Ir2Cu2Ni (C2/m)

Ir2Cu2Ni was modelled from Ir2Pd3 (R-3m) by replacing 66.7% of the Pd by Cu in an ordered pattern, then replacing Pd by Ni.

Method
r2SCAN: meta-GGA DFT (our DFT code), gave the structure
HSE06: hybrid DFT (our DFT code), relaxed for itself
PBEsol: plane-wave DFT (our DFT code), relaxed for itself
PET-OMat-S: machine-learned potential, relaxed for itself

Computing times, on virtual CPUs of a shared AMD EPYC server
Method | k-points | One run
r2SCAN (our DFT code) | 16×16×4 | 1.9 min on 2 CPUs
PBEsol (our DFT code) | 16×16×4 | 2 min on 1 CPU
r2SCAN+SOC (VASP) | 16×16×4 | not given
HSE03 (our DFT code) | 13×13×3 | 52 s on 8 CPUs
HSE06 (our DFT code) | 13×13×3 | 60 s on 8 CPUs
PET-OMat-S | n/a | under 1 s on 1 CPU
PBEsol+DMFT (w2dynamics) | 14×14×4 | not given
One run is the wall time to compute the 5-atom cell from scratch, at fixed geometry with those k-points, plus any analysis of its bands, orbitals and charges, which differs between methods. DMFT's k-points and times are for primitive cells, which can have fewer atoms, and one run covers its bands and all the iterations of its loop.

To within 0.02 Å, the relaxed crystal has the higher symmetry R-3m. In a test of crystals so near a higher symmetry, about one in twenty had stopped over 1 meV per atom short of its minimum. r2SCAN tends to overstate a metal's moments. HSE06 tends to make a metal's bands too wide and its moments too large, so a GGA is often nearer to measurement. The density of states is a broadened average over interpolated bands, and can be 20% or more from the value at the Fermi level itself. The spins were started parallel, and another order may lie lower.

Structure
The crystal is monoclinic (C2/m). Its primitive cell in fractional coordinates:
a, b, c = 2.653, 2.653, 10.52 Å; α, β, γ = 97.23°, 97.23°, 60.01°
Ni 0 0 0
Cu 0.3958 0.3958 0.1873
Cu 0.6042 0.6042 0.8127
Ir 0.2019 0.2019 0.6058
Ir 0.7981 0.7981 0.3942

Properties
Property | r2SCAN | HSE06 | PBEsol | PET-OMat-S
Formation energy (eV/atom) | 0.111 | 0.074 | 0.104 | 0.089
Spin moment per atom (μB) | 0.10 | 0.15 | 0.03 | n/a
Volume per atom (Å³) | 12.69 | 12.99 | 12.53 | 13.01
Bulk modulus (GPa) | n/a | n/a | 252 | 217
Density of states at E_F (states/eV per atom) | 0.83 | 0.47 | 0.90 | n/a
Shear modulus (GPa) | n/a | n/a | 118 | 101
Debye temperature from elasticity (K) | n/a | n/a | 401 | 373
Highest phonon at Γ (cm⁻¹) | 276 | 244 | 281 | 267

It has no band gap in r2SCAN, and the states at the Fermi level are mainly Ir d and Ni d. It has none in HSE03 or HSE06 either. Dynamical mean-field theory (PBEsol+DMFT in w2dynamics; U = 8.5 eV and J = 0.93 eV on Ni d) describes the paramagnet at 600 K. Such results depend on U and J. The paramagnet is a Fermi liquid. It has a mass enhancement of 1.4 and no large unscreened d moment.

Stability
At 0 K, r2SCAN finds no imaginary vibration at the zone centre. In r2SCAN it is unstable against its elements.